Relaxed structures: In4PAs3

Biaxial strain was applied to In4PAs3 in the (001) plane. Positive strain is tensile. The atoms and the rest of the lattice relaxed, so that the only stress is the imposed one.

In4PAs3 (Pmm2), +1.2% biaxial strain in the (001) plane, relaxed in PBE (VASP):
{"group": "Pmm2", "cell": {"a": 4.388, "b": 8.789, "c": 6.04}, "sites": [["As", "1a", 0, 0, 0.2492], ["As", "2h", 0.5, 0.2535, 0.7499], ["In", "1c", 0.5, 0, 0.5037], ["In", "1d", 0.5, 0.5, 0.488], ["In", "2g", 0, 0.2565, 0.0044], ["P", "1b", 0, 0.5, 0.2505]]}

In4PAs3 (Pmm2), +2.4% biaxial strain in the (001) plane, relaxed in PBE (VASP):
{"group": "Pmm2", "cell": {"a": 4.44, "b": 8.894, "c": 5.961}, "sites": [["As", "1a", 0, 0, 0.2489], ["As", "2h", 0.5, 0.2534, 0.7499], ["In", "1c", 0.5, 0, 0.5035], ["In", "1d", 0.5, 0.5, 0.4882], ["In", "2g", 0, 0.2567, 0.0045], ["P", "1b", 0, 0.5, 0.2506]]}

In4PAs3 (Pmm2), +3.6% biaxial strain in the (001) plane, relaxed in PBE (VASP):
{"group": "Pmm2", "cell": {"a": 4.492, "b": 8.998, "c": 5.879}, "sites": [["As", "1a", 0, 0, 0.2487], ["As", "2h", 0.5, 0.2532, 0.7499], ["In", "1c", 0.5, 0, 0.5032], ["In", "1d", 0.5, 0.5, 0.4884], ["In", "2g", 0, 0.2569, 0.0045], ["P", "1b", 0, 0.5, 0.2508]]}

In4PAs3 (Pmm2), +3.6% biaxial strain in the (001) plane, other dimensions held, relaxed in PBE (VASP):
{"group": "Pmm2", "cell": {"a": 4.492, "b": 8.998, "c": 6.124}, "sites": [["As", "1a", 0, 0, 0.2494], ["As", "2h", 0.5, 0.2534, 0.7499], ["In", "1c", 0.5, 0, 0.5033], ["In", "1d", 0.5, 0.5, 0.4886], ["In", "2g", 0, 0.2568, 0.0043], ["P", "1b", 0, 0.5, 0.2502]]}
